Relaxed structures: MgIr2Ga

Biaxial strain was applied to MgIr2Ga in the (100) plane. Positive strain is tensile. Indices refer to the conventional cell of the ordered crystal (P4/mmm). On the cubic axes of the simpler crystal in which Mg and Ga aren't told apart, (100) is of the type {110}. The atoms and the rest of the lattice relaxed, so that the only stress is the imposed one.

MgIr2Ga (P4/mmm), relaxed in r2SCAN (our DFT code):
{"group": "P4/mmm", "cell": {"a": 4.286, "c": 3.059}, "sites": [["Ga", "1c", 0.5, 0.5, 0], ["Ir", "2e", 0, 0.5, 0.5], ["Mg", "1a", 0, 0, 0]]}

MgIr2Ga (P4/mmm), relaxed in r2SCAN+rVV10 (our DFT code):
{"group": "P4/mmm", "cell": {"a": 4.274, "c": 3.048}, "sites": [["Ga", "1c", 0.5, 0.5, 0], ["Ir", "2e", 0, 0.5, 0.5], ["Mg", "1a", 0, 0, 0]]}

MgIr2Ga (P4/mmm), relaxed in SCAN+rVV10 (VASP):
{"group": "P4/mmm", "cell": {"a": 4.234, "c": 3.029}, "sites": [["Ga", "1c", 0.5, 0.5, 0], ["Ir", "2e", 0, 0.5, 0.5], ["Mg", "1a", 0, 0, 0]]}

MgIr2Ga (P4/mmm), relaxed in LDA (SIESTA):
{"group": "P4/mmm", "cell": {"a": 4.259, "c": 3.036}, "sites": [["Ga", "1c", 0.5, 0.5, 0], ["Ir", "2e", 0, 0.5, 0.5], ["Mg", "1a", 0, 0, 0]]}

MgIr2Ga (P4/mmm), -1.5% biaxial strain in the (100) plane, relaxed in r2SCAN (our DFT code):
{"group": "Pmmm", "cell": {"a": 3.013, "b": 4.222, "c": 4.334}, "sites": [["Ga", "1g", 0, 0.5, 0.5], ["Ir", "1d", 0.5, 0, 0.5], ["Ir", "1f", 0.5, 0.5, 0], ["Mg", "1a", 0, 0, 0]]}

MgIr2Ga (P4/mmm), -1.5% biaxial strain in the (100) plane, relaxed in PBEsol (our DFT code):
{"group": "Pmmm", "cell": {"a": 3.006, "b": 4.212, "c": 4.325}, "sites": [["Ga", "1g", 0, 0.5, 0.5], ["Ir", "1d", 0.5, 0, 0.5], ["Ir", "1f", 0.5, 0.5, 0], ["Mg", "1a", 0, 0, 0]]}

MgIr2Ga (P4/mmm), -1.5% biaxial strain in the (100) plane, relaxed in r2SCAN+rVV10 (our DFT code):
{"group": "Pmmm", "cell": {"a": 3.002, "b": 4.21, "c": 4.321}, "sites": [["Ga", "1g", 0, 0.5, 0.5], ["Ir", "1d", 0.5, 0, 0.5], ["Ir", "1f", 0.5, 0.5, 0], ["Mg", "1a", 0, 0, 0]]}

MgIr2Ga (P4/mmm), -1.5% biaxial strain in the (100) plane, relaxed in SCAN+rVV10 (VASP):
{"group": "Pmmm", "cell": {"a": 2.983, "b": 4.171, "c": 4.278}, "sites": [["Ga", "1g", 0, 0.5, 0.5], ["Ir", "1d", 0.5, 0, 0.5], ["Ir", "1f", 0.5, 0.5, 0], ["Mg", "1a", 0, 0, 0]]}

MgIr2Ga (P4/mmm), -1.5% biaxial strain in the (100) plane, relaxed in HSE06 (our DFT code):
{"group": "Pmmm", "cell": {"a": 3.004, "b": 4.217, "c": 4.326}, "sites": [["Ga", "1g", 0, 0.5, 0.5], ["Ir", "1d", 0.5, 0, 0.5], ["Ir", "1f", 0.5, 0.5, 0], ["Mg", "1a", 0, 0, 0]]}

MgIr2Ga (P4/mmm), -0.75% biaxial strain in the (100) plane, relaxed in r2SCAN (our DFT code):
{"group": "Pmmm", "cell": {"a": 3.036, "b": 4.254, "c": 4.31}, "sites": [["Ga", "1g", 0, 0.5, 0.5], ["Ir", "1d", 0.5, 0, 0.5], ["Ir", "1f", 0.5, 0.5, 0], ["Mg", "1a", 0, 0, 0]]}

MgIr2Ga (P4/mmm), -0.75% biaxial strain in the (100) plane, relaxed in PBEsol (our DFT code):
{"group": "Pmmm", "cell": {"a": 3.029, "b": 4.244, "c": 4.301}, "sites": [["Ga", "1g", 0, 0.5, 0.5], ["Ir", "1d", 0.5, 0, 0.5], ["Ir", "1f", 0.5, 0.5, 0], ["Mg", "1a", 0, 0, 0]]}

MgIr2Ga (P4/mmm), -0.75% biaxial strain in the (100) plane, relaxed in r2SCAN+rVV10 (our DFT code):
{"group": "Pmmm", "cell": {"a": 3.025, "b": 4.242, "c": 4.297}, "sites": [["Ga", "1g", 0, 0.5, 0.5], ["Ir", "1d", 0.5, 0, 0.5], ["Ir", "1f", 0.5, 0.5, 0], ["Mg", "1a", 0, 0, 0]]}

MgIr2Ga (P4/mmm), -0.75% biaxial strain in the (100) plane, relaxed in SCAN+rVV10 (VASP):
{"group": "Pmmm", "cell": {"a": 3.005, "b": 4.202, "c": 4.256}, "sites": [["Ga", "1g", 0, 0.5, 0.5], ["Ir", "1d", 0.5, 0, 0.5], ["Ir", "1f", 0.5, 0.5, 0], ["Mg", "1a", 0, 0, 0]]}

MgIr2Ga (P4/mmm), -0.75% biaxial strain in the (100) plane, relaxed in HSE06 (our DFT code):
{"group": "Pmmm", "cell": {"a": 3.027, "b": 4.249, "c": 4.303}, "sites": [["Ga", "1g", 0, 0.5, 0.5], ["Ir", "1d", 0.5, 0, 0.5], ["Ir", "1f", 0.5, 0.5, 0], ["Mg", "1a", 0, 0, 0]]}

MgIr2Ga (P4/mmm), +0.75% biaxial strain in the (100) plane, relaxed in r2SCAN (our DFT code):
{"group": "Pmmm", "cell": {"a": 3.082, "b": 4.262, "c": 4.319}, "sites": [["Ga", "1g", 0, 0.5, 0.5], ["Ir", "1d", 0.5, 0, 0.5], ["Ir", "1f", 0.5, 0.5, 0], ["Mg", "1a", 0, 0, 0]]}

MgIr2Ga (P4/mmm), +0.75% biaxial strain in the (100) plane, relaxed in PBEsol (our DFT code):
{"group": "Pmmm", "cell": {"a": 3.075, "b": 4.253, "c": 4.309}, "sites": [["Ga", "1g", 0, 0.5, 0.5], ["Ir", "1d", 0.5, 0, 0.5], ["Ir", "1f", 0.5, 0.5, 0], ["Mg", "1a", 0, 0, 0]]}

MgIr2Ga (P4/mmm), +0.75% biaxial strain in the (100) plane, relaxed in r2SCAN+rVV10 (our DFT code):
{"group": "Pmmm", "cell": {"a": 3.071, "b": 4.25, "c": 4.306}, "sites": [["Ga", "1g", 0, 0.5, 0.5], ["Ir", "1d", 0.5, 0, 0.5], ["Ir", "1f", 0.5, 0.5, 0], ["Mg", "1a", 0, 0, 0]]}

MgIr2Ga (P4/mmm), +0.75% biaxial strain in the (100) plane, relaxed in SCAN+rVV10 (VASP):
{"group": "Pmmm", "cell": {"a": 3.051, "b": 4.212, "c": 4.266}, "sites": [["Ga", "1g", 0, 0.5, 0.5], ["Ir", "1d", 0.5, 0, 0.5], ["Ir", "1f", 0.5, 0.5, 0], ["Mg", "1a", 0, 0, 0]]}

MgIr2Ga (P4/mmm), +0.75% biaxial strain in the (100) plane, relaxed in HSE06 (our DFT code):
{"group": "Pmmm", "cell": {"a": 3.073, "b": 4.259, "c": 4.313}, "sites": [["Ga", "1g", 0, 0.5, 0.5], ["Ir", "1d", 0.5, 0, 0.5], ["Ir", "1f", 0.5, 0.5, 0], ["Mg", "1a", 0, 0, 0]]}

MgIr2Ga (P4/mmm), +1.5% biaxial strain in the (100) plane, relaxed in r2SCAN (our DFT code):
{"group": "Pmmm", "cell": {"a": 3.105, "b": 4.239, "c": 4.351}, "sites": [["Ga", "1g", 0, 0.5, 0.5], ["Ir", "1d", 0.5, 0, 0.5], ["Ir", "1f", 0.5, 0.5, 0], ["Mg", "1a", 0, 0, 0]]}

MgIr2Ga (P4/mmm), +1.5% biaxial strain in the (100) plane, relaxed in PBEsol (our DFT code):
{"group": "Pmmm", "cell": {"a": 3.098, "b": 4.229, "c": 4.341}, "sites": [["Ga", "1g", 0, 0.5, 0.5], ["Ir", "1d", 0.5, 0, 0.5], ["Ir", "1f", 0.5, 0.5, 0], ["Mg", "1a", 0, 0, 0]]}

MgIr2Ga (P4/mmm), +1.5% biaxial strain in the (100) plane, relaxed in r2SCAN+rVV10 (our DFT code):
{"group": "Pmmm", "cell": {"a": 3.094, "b": 4.227, "c": 4.338}, "sites": [["Ga", "1g", 0, 0.5, 0.5], ["Ir", "1d", 0.5, 0, 0.5], ["Ir", "1f", 0.5, 0.5, 0], ["Mg", "1a", 0, 0, 0]]}

MgIr2Ga (P4/mmm), +1.5% biaxial strain in the (100) plane, relaxed in SCAN+rVV10 (VASP):
{"group": "Pmmm", "cell": {"a": 3.073, "b": 4.189, "c": 4.298}, "sites": [["Ga", "1g", 0, 0.5, 0.5], ["Ir", "1d", 0.5, 0, 0.5], ["Ir", "1f", 0.5, 0.5, 0], ["Mg", "1a", 0, 0, 0]]}

MgIr2Ga (P4/mmm), +1.5% biaxial strain in the (100) plane, relaxed in HSE06 (our DFT code):
{"group": "Pmmm", "cell": {"a": 3.096, "b": 4.238, "c": 4.345}, "sites": [["Ga", "1g", 0, 0.5, 0.5], ["Ir", "1d", 0.5, 0, 0.5], ["Ir", "1f", 0.5, 0.5, 0], ["Mg", "1a", 0, 0, 0]]}

MgIr2Ga (P4/mmm), +1.5% biaxial strain in the (100) plane, relaxed in LDA (SIESTA):
{"group": "Pmmm", "cell": {"a": 3.082, "b": 4.213, "c": 4.323}, "sites": [["Ga", "1g", 0, 0.5, 0.5], ["Ir", "1d", 0.5, 0, 0.5], ["Ir", "1f", 0.5, 0.5, 0], ["Mg", "1a", 0, 0, 0]]}

MgIr2Ga (P4/mmm), +1.5% biaxial strain in the (100) plane, other dimensions held, relaxed in r2SCAN (our DFT code):
{"group": "Pmmm", "cell": {"a": 3.105, "b": 4.286, "c": 4.351}, "sites": [["Ga", "1g", 0, 0.5, 0.5], ["Ir", "1d", 0.5, 0, 0.5], ["Ir", "1f", 0.5, 0.5, 0], ["Mg", "1a", 0, 0, 0]]}

MgIr2Ga (P4/mmm), +1.5% biaxial strain in the (100) plane, other dimensions held, relaxed in PBEsol (our DFT code):
{"group": "Pmmm", "cell": {"a": 3.098, "b": 4.276, "c": 4.341}, "sites": [["Ga", "1g", 0, 0.5, 0.5], ["Ir", "1d", 0.5, 0, 0.5], ["Ir", "1f", 0.5, 0.5, 0], ["Mg", "1a", 0, 0, 0]]}

MgIr2Ga (P4/mmm), +1.5% biaxial strain in the (100) plane, other dimensions held, relaxed in r2SCAN+rVV10 (our DFT code):
{"group": "Pmmm", "cell": {"a": 3.094, "b": 4.274, "c": 4.338}, "sites": [["Ga", "1g", 0, 0.5, 0.5], ["Ir", "1d", 0.5, 0, 0.5], ["Ir", "1f", 0.5, 0.5, 0], ["Mg", "1a", 0, 0, 0]]}

MgIr2Ga (P4/mmm), +1.5% biaxial strain in the (100) plane, other dimensions held, relaxed in SCAN+rVV10 (VASP):
{"group": "Pmmm", "cell": {"a": 3.073, "b": 4.234, "c": 4.298}, "sites": [["Ga", "1g", 0, 0.5, 0.5], ["Ir", "1d", 0.5, 0, 0.5], ["Ir", "1f", 0.5, 0.5, 0], ["Mg", "1a", 0, 0, 0]]}

MgIr2Ga (P4/mmm), +1.5% biaxial strain in the (100) plane, other dimensions held, relaxed in HSE06 (our DFT code):
{"group": "Pmmm", "cell": {"a": 3.096, "b": 4.281, "c": 4.345}, "sites": [["Ga", "1g", 0, 0.5, 0.5], ["Ir", "1d", 0.5, 0, 0.5], ["Ir", "1f", 0.5, 0.5, 0], ["Mg", "1a", 0, 0, 0]]}
